Relaxed structures: Co2Pd

Films of Co2Pd with (11-20) faces were cut to different thicknesses. Each has the bulk's composition, and bare surfaces. Indices refer to the conventional cell of the ordered crystal (P-3m1). On the cubic axes of the simpler crystal in which Co and Pd aren't told apart, (11-20) is of the type {110}. The in-plane lattice was held at the bulk's, and all atoms relaxed.

The (11-20) surface of Co2Pd (P-3m1), 3.8 Å film, spin-polarized, relaxed in LDA (Quantum ESPRESSO):
9
Lattice="6.1419 0 0 0 4.4469 0 0 0 15.5618" pbc="T T F"
Pd 0 2.223 6.435
Co 2.159 0.725 6.682
Co 3.983 3.722 6.682
Pd 0 0 7.781
Co 4.051 1.471 7.781
Co 2.091 2.976 7.781
Co 2.159 0.725 8.88
Co 3.983 3.722 8.88
Pd 0 2.223 9.127

The (11-20) surface of Co2Pd (P-3m1), 5.1 Å film, spin-polarized, relaxed in LDA (Quantum ESPRESSO):
12
Lattice="6.1419 0 0 0 4.4469 0 0 0 16.8427" pbc="T T F"
Pd 0 2.223 6.386
Co 2.151 0.707 6.786
Co 3.991 3.74 6.786
Pd 0 0 7.713
Co 4.046 1.522 7.74
Co 2.096 2.925 7.74
Co 2.096 0.702 9.103
Pd 0 2.223 9.13
Co 4.046 3.745 9.103
Co 3.991 1.517 10.057
Co 2.151 2.93 10.057
Pd 0 0 10.457

The (11-20) surface of Co2Pd (P-3m1), 6.4 Å film, spin-polarized, relaxed in LDA (Quantum ESPRESSO):
15
Lattice="6.1419 0 0 0 4.4469 0 0 0 18.1236" pbc="T T F"
Pd 0 2.223 6.382
Co 2.152 0.728 6.752
Co 3.99 3.719 6.752
Pd 0 0 7.677
Co 4.025 1.484 7.795
Co 2.117 2.963 7.795
Co 2.149 0.743 9.062
Pd 0 2.223 9.062
Co 3.992 3.704 9.062
Co 4.025 1.484 10.329
Co 2.117 2.963 10.329
Pd 0 0 10.446
Co 2.152 0.728 11.372
Co 3.99 3.719 11.372
Pd 0 2.223 11.741
